Relaxed structures: HfZr4Se7Te3

One point defect at a time was put into HfZr4Se7Te3: Se vacancy (site 2 of 7); Hf-on-Zr antisite (site 2 of 4); Zr vacancy (site 4 of 4). The perfect cell has 45 atoms. Its lattice was held, and the atoms relaxed.

A neutral Se vacancy (site 2 of 7) in HfZr4Se7Te3 (P3m1), 45-atom cell, relaxed in r2SCAN+D3(BJ):
{"group": "P31m", "cell": {"a": 6.633, "c": 31.959}, "sites": [["Hf", "3c", 0, 0.3901, 0.8036], ["Se", "1a", 0, 0, 0.1493], ["Se", "1a", 0, 0, 0.5466], ["Se", "2b", "1/3", "2/3", 0.1493], ["Se", "2b", "1/3", "2/3", 0.5466], ["Se", "2b", "1/3", "2/3", 0.7512], ["Se", "3c", 0, "2/3", 0.2463], ["Se", "3c", 0, 0.6667, 0.4515], ["Se", "3c", 0, 0.6668, 0.0542], ["Se", "3c", 0, 0.704, 0.847], ["Te", "1a", 0, 0, 0.3457], ["Te", "1a", 0, 0, 0.9488], ["Te", "2b", "1/3", "2/3", 0.3457], ["Te", "2b", "1/3", "2/3", 0.9483], ["Te", "3c", 0, 0.6676, 0.6524], ["Zr", "3c", 0, 0.3333, 0.1978], ["Zr", "3c", 0, 0.3333, 0.4046], ["Zr", "3c", 0, 0.3336, 0.5934], ["Zr", "3c", 0, 0.3337, 0.0075]]}

A neutral Se vacancy (site 2 of 7) in HfZr4Se7Te3 (P3m1), 45-atom cell, relaxed in rVV10:
{"group": "P31m", "cell": {"a": 6.699, "c": 31.981}, "sites": [["Hf", "3c", 0, 0.3896, 0.8033], ["Se", "1a", 0, 0, 0.1484], ["Se", "1a", 0, 0, 0.5458], ["Se", "2b", "1/3", "2/3", 0.1484], ["Se", "2b", "1/3", "2/3", 0.5458], ["Se", "2b", "1/3", "2/3", 0.7499], ["Se", "3c", 0, 0.6667, 0.2473], ["Se", "3c", 0, 0.6667, 0.4523], ["Se", "3c", 0, 0.6668, 0.0552], ["Se", "3c", 0, 0.7028, 0.848], ["Te", "1a", 0, 0, 0.3446], ["Te", "1a", 0, 0, 0.948], ["Te", "2b", "1/3", "2/3", 0.3446], ["Te", "2b", "1/3", "2/3", 0.9473], ["Te", "3c", 0, 0.6681, 0.6536], ["Zr", "3c", 0, 0.3333, 0.4046], ["Zr", "3c", 0, 0.3333, 0.1978], ["Zr", "3c", 0, 0.3337, 0.5934], ["Zr", "3c", 0, 0.3338, 0.0077]]}

A neutral Hf-on-Zr antisite (site 2 of 4) in HfZr4Se7Te3 (P3m1), 45-atom cell, relaxed in r2SCAN+D3(BJ):
{"group": "P31m", "cell": {"a": 6.633, "c": 31.959}, "sites": [["Hf", "1a", 0, 0, 0.5935], ["Hf", "1a", 0, 0, 0.8004], ["Hf", "2b", "1/3", "2/3", 0.8004], ["Se", "3c", 0, 0.3333, 0.8481], ["Se", "3c", 0, 0.3333, 0.2466], ["Se", "3c", 0, "1/3", 0.0546], ["Se", "3c", 0, 0.3333, 0.4514], ["Se", "3c", 0, 0.6666, 0.7527], ["Se", "3c", 0, 0.6667, 0.1496], ["Se", "3c", 0, 0.6707, 0.5467], ["Te", "3c", 0, 0.332, 0.6518], ["Te", "3c", 0, 0.6667, 0.3456], ["Te", "3c", 0, 0.6667, 0.9488], ["Zr", "1a", 0, 0, 0.0078], ["Zr", "1a", 0, 0, 0.1981], ["Zr", "1a", 0, 0, 0.4045], ["Zr", "2b", "1/3", "2/3", 0.0078], ["Zr", "2b", "1/3", "2/3", 0.1981], ["Zr", "2b", "1/3", "2/3", 0.4045], ["Zr", "2b", "1/3", "2/3", 0.5931]]}

A neutral Hf-on-Zr antisite (site 2 of 4) in HfZr4Se7Te3 (P3m1), 45-atom cell, relaxed in rVV10:
{"group": "P31m", "cell": {"a": 6.699, "c": 31.981}, "sites": [["Hf", "1a", 0, 0, 0.5936], ["Hf", "1a", 0, 0, 0.8004], ["Hf", "2b", "1/3", "2/3", 0.8005], ["Se", "3c", 0, 0.3333, 0.8492], ["Se", "3c", 0, 0.3333, 0.4523], ["Se", "3c", 0, 0.3333, 0.0553], ["Se", "3c", 0, 0.3333, 0.2474], ["Se", "3c", 0, 0.6666, 0.7517], ["Se", "3c", 0, 0.6667, 0.1486], ["Se", "3c", 0, 0.6701, 0.5459], ["Te", "3c", 0, 0.3321, 0.653], ["Te", "3c", 0, 0.6667, 0.3447], ["Te", "3c", 0, 0.6667, 0.9477], ["Zr", "1a", 0, 0, 0.0077], ["Zr", "1a", 0, 0, 0.198], ["Zr", "1a", 0, 0, 0.4046], ["Zr", "2b", "1/3", "2/3", 0.0077], ["Zr", "2b", "1/3", "2/3", 0.198], ["Zr", "2b", "1/3", "2/3", 0.4046], ["Zr", "2b", "1/3", "2/3", 0.5933]]}

A neutral Zr vacancy (site 4 of 4) in HfZr4Se7Te3 (P3m1), 45-atom cell, relaxed in r2SCAN+D3(BJ):
{"group": "P31m", "cell": {"a": 6.633, "c": 31.959}, "sites": [["Hf", "1a", 0, 0, 0.8019], ["Hf", "2b", "1/3", "2/3", 0.8019], ["Se", "3c", 0, 0.3286, 0.2469], ["Se", "3c", 0, 0.3327, 0.4445], ["Se", "3c", 0, 0.3333, 0.8496], ["Se", "3c", 0, 0.3339, 0.061], ["Se", "3c", 0, 0.6666, 0.5427], ["Se", "3c", 0, 0.6667, 0.754], ["Se", "3c", 0, 0.6753, 0.1564], ["Te", "3c", 0, 0.3333, 0.6488], ["Te", "3c", 0, 0.6655, 0.3382], ["Te", "3c", 0, 0.6671, 0.9551], ["Zr", "1a", 0, 0, 0.0146], ["Zr", "1a", 0, 0, 0.3972], ["Zr", "1a", 0, 0, 0.5896], ["Zr", "2b", "1/3", "2/3", 0.0143], ["Zr", "2b", "1/3", "2/3", 0.2006], ["Zr", "2b", "1/3", "2/3", 0.3975], ["Zr", "2b", "1/3", "2/3", 0.5896]]}

A neutral Zr vacancy (site 4 of 4) in HfZr4Se7Te3 (P3m1), 45-atom cell, relaxed in rVV10:
{"group": "P31m", "cell": {"a": 6.699, "c": 31.981}, "sites": [["Hf", "1a", 0, 0, 0.8017], ["Hf", "2b", "1/3", "2/3", 0.8018], ["Se", "3c", 0, 0.3296, 0.2474], ["Se", "3c", 0, 0.3328, 0.4464], ["Se", "3c", 0, 0.3333, 0.8505], ["Se", "3c", 0, 0.3341, 0.0607], ["Se", "3c", 0, 0.6666, 0.5427], ["Se", "3c", 0, 0.6667, 0.7528], ["Se", "3c", 0, 0.6759, 0.1546], ["Te", "3c", 0, 0.3333, 0.6506], ["Te", "3c", 0, 0.6655, 0.3383], ["Te", "3c", 0, 0.6672, 0.9529], ["Zr", "1a", 0, 0, 0.0135], ["Zr", "1a", 0, 0, 0.3985], ["Zr", "1a", 0, 0, 0.5904], ["Zr", "2b", "1/3", "2/3", 0.0132], ["Zr", "2b", "1/3", "2/3", 0.1997], ["Zr", "2b", "1/3", "2/3", 0.3986], ["Zr", "2b", "1/3", "2/3", 0.5904]]}
